Na2TaVO6 (R3)

This crystal was built from Li2TaNbO6 (R3; itself made from LiNbO3 by substitution) by replacing Nb by V, then replacing Li by Na.

How was it computed?
Structure relaxed by LDA in the program VASP. Also run on that structure: PBE+U (GPAW; U = 3.25 eV on V 3d). Relaxed separately: the machine-learned potential PET-MAD-S 1.6.

Computing times, on virtual CPUs of a shared server
Method | k-points | One run
LDA (VASP) | 7×7×7 | not given
PBE+U (GPAW) | 7×7×7 | 7.5 min on 2 CPUs
PET-MAD-S 1.6 | n/a | under 1 s on 1 CPU
One run is the wall time to compute the 10-atom cell from scratch, at fixed geometry with those k-points, plus any analysis of its bands, orbitals and charges, which differs between methods.

Where are the atoms?
{"space_group": "R3 (No. 146, hexagonal axes)", "abc_angstrom": [5.319, 5.319, 13.204], "angles": [90, 90, 120], "sites": [["Na", "3a", 0, 0, 0.7411], ["Na", "3a", 0, 0, 0.2434], ["O", "9b", 0.0129, 0.4416, 0.2607], ["O", "9b", 0.2313, 0.3417, 0.0985], ["V", "3a", 0, 0, 0.4965], ["Ta", "3a", 0, 0, 0.9978]]}

Na has 6 O at 2.33 to 2.50 Å; Ta has 6 O at 1.88 to 2.09 Å; V has 6 O at 1.75 to 1.99 Å.

What is known of its stability?
At 0 K, LDA finds no imaginary vibration at the zone centre.

What does the calculation predict?
Property | Method and value
Band gap (eV) | LDA gives 1.81, PBE+U gives 2.09
Formation energy (eV/atom) | LDA gives −2.754
Volume per atom (Å³) | LDA gives 10.78, PET-MAD-S 1.6 gives 11.15
Bulk modulus (GPa) | PET-MAD-S 1.6 gives 119

In LDA the gap is direct; the valence edge is mainly O p; the conduction edge is mainly V d.